Magnetic moments of NaVO3 (C2/c)

The starting structure is Materials Project mp-19083.

VASP relaxed the atoms and the lattice in PBE+U, with PBE PAW potentials (O, Na_pv, V_pv), a 520 eV cutoff, Gaussian smearing of 0.05 eV, U = 3.25 eV on V d and 3×3×4 k-points along the computed cell's own vectors. r2SCAN was run once at that geometry, with no U, from the same starting spins. The spins are collinear and spin–orbit coupling is left out, so no moment has an orbital part. An atom's moment is the part within a sphere round it, so the atoms' moments needn't add up to the cell's.

Computing times, on virtual CPUs of a shared Intel Xeon server
Method | k-points | Work | Runs | Total CPU time
PBE+U (VASP) | 3×3×4 | 1 cell of 20 atoms, relaxed | 4 | 58 min
r2SCAN (VASP) | 3×3×4 | 1 cell of 20 atoms, fixed geometry | 1 | 37 min
A total includes any relaxation, mostly from another method's geometry, and further runs for band edges, spin states, other properties or references, whose cells and meshes can differ.

The PBE+U formation energy is against the pure elements, each relaxed by the same method but with no U on V. It includes the fitted corrections of Wang et al. (2021) that the Materials Project uses: −0.687 eV for each O and −1.700 eV for each V. In a test on known compounds, such values lay typically 0.05 eV per atom from measured enthalpies, and over 0.18 in one case of ten. It doesn't show whether the crystal is stable against other compounds.

Net spin moment of the 20-atom cell: PBE+U gives 0.00 μB, r2SCAN gives 0.00 μB
Formation energy: PBE+U gives −2.384 eV/atom
Volume: PBE+U gives 15.03 Å³ per atom

In PBE+U the state given has no atom with a moment of 0.1 μB or more, and a gap at the computed k-points. Its spins started with sizes of 3 μB on V. The crystal was first relaxed from a start with parallel spins, and two other patterns of signs were then tried at that geometry. Both ended with much the same moments as the first. An order that wasn't tried may lie lower. The relaxation kept the symmetry of the atoms and their starting spins. Any distortions of under 0.02 Å were then averaged out.

The crystal is monoclinic, C2/c (No. 15), with a = 10.900 Å, b = 9.785 Å, c = 6.017 Å, β = 110.4°. These and the sites are of the conventional cell, and the computed one has 20 atoms.

Element | Site | Position | Spin moment in PBE+U (μB) | Spin moment in r2SCAN (μB)
O | 8f | 0.3501, 0.0045, 0.5647 | 0.00 | 0.00
O | 8f | 0.3594, 0.2431, 0.3244 | 0.00 | 0.00
O | 8f | 0.1277, 0.0984, 0.1687 | 0.00 | 0.00
Na | 4e | 0, 0.0916, 3/4 | 0.00 | 0.00
Na | 4e | 0, 0.2758, 1/4 | 0.00 | 0.00
V | 8f | 0.2924, 0.0875, 0.2747 | 0.00 | 0.00

The measured formation enthalpy is −2.38 eV/atom (quoted by Wikipedia, Sodium metavanadate, n.d.; one of 2 reports; it is an enthalpy at finite temperature), while PBE+U gives −2.384 eV/atom.